Crystal record: HfTiI5Br (Cm)

This crystal was built from Zr2I5Br (Amm2) by replacing Zr by Ti, then making a 1 + 1 superlattice of Ti and Hf (100) planes ({0001} on the underlying hexagonal axes).

Method
Structure relaxed by rev-vdW-DF2 in the program VASP. Also run on that structure: r2SCAN+D3(BJ) (GPAW) and TM (VASP).

Computing times, on virtual CPUs of a shared Intel Xeon server
Method | k-points | One run
rev-vdW-DF2 (VASP) | 5×6×6 | not given
r2SCAN+D3(BJ) (GPAW) | 5×6×6 | 8.6 min on 8 CPUs
TM (VASP) | 5×6×6 | not given
HSE06+D3(BJ) (VASP) | 3×3×3 | not given
HSEsol (VASP) | 3×3×3 | not given
PBEsol+DMFT (w2dynamics) | 6×6×6 | not given
One run is the wall time to compute the 8-atom cell from scratch, at fixed geometry with those k-points, plus any analysis of its bands, orbitals and charges, which differs between methods. DMFT's k-points and times are for primitive cells, which can have fewer atoms, and one run covers its bands and all the iterations of its loop.

rev-vdW-DF2 often misses the gap of magnetic compounds like this one. The formation energy's elemental references include the Br2 molecule and the I2 molecule. TM is Tao and Mo's meta-GGA, which comes from an expansion of the density matrix. The density of states is a broadened average over interpolated bands, and can be 20% or more from the value at the Fermi level itself. The spins were started parallel, and another order may lie lower. A review of the runs doubts the spin moment per atom from rev-vdW-DF2 (VASP), r2SCAN+D3(BJ) (GPAW) and TM (VASP), as the k-mesh, or the interpolation on it, may be too coarse.

Properties
Property | rev-vdW-DF2 | r2SCAN+D3(BJ) | TM
Formation energy (eV/atom) | −1.256 | n/a | n/a
Spin moment per atom (μB) | 0.10 | 0.11 | 0.10
Volume per atom (Å³) | 35.19 | n/a | n/a
Density of states within 0.4 eV of E_F (states/eV per atom) | 0.50 | 0.31 | 0.37

It has no band gap in rev-vdW-DF2, and the states at the Fermi level are mainly Ti d. With 7×7×7 k-points in place of 5×6×6, rev-vdW-DF2 gives a spin moment per atom of 0.07 μB. Dynamical mean-field theory (PBEsol+DMFT in w2dynamics; U = 4.6 eV and J = 0.57 eV on Ti d; a static U of 3 eV on Br p and 3 eV on I p) describes the paramagnet at 600 K. Such results depend on U and J, and some true Mott insulators stay metals. The paramagnet is a bad metal, in which d electrons of Ti scatter too strongly to form quasiparticles, so it has no mass enhancement. It has unscreened d moments of up to 1.6 μB.

Structure
The crystal is monoclinic (Cm). Its primitive cell in JSON:
{"lattice_angstrom": [[0.0128, -0.0226, -6.388], [3.4755, -6.1483, -0.0285], [-7.1705, 0.0031, 0.0143]], "species": ["Br", "Hf", "Ti", "I", "I", "I", "I", "I"], "fractional": [[0.5067, 0.6986, 0.0], [0.2526, 0.9973, 0.0], [0.7483, 0.998, 0.0], [0.992, 0.3262, 0.0], [0.9977, 0.6654, 0.6791], [0.9977, 0.9862, 0.3209], [0.5025, 0.0004, 0.6732], [0.5025, 0.3273, 0.3268]]}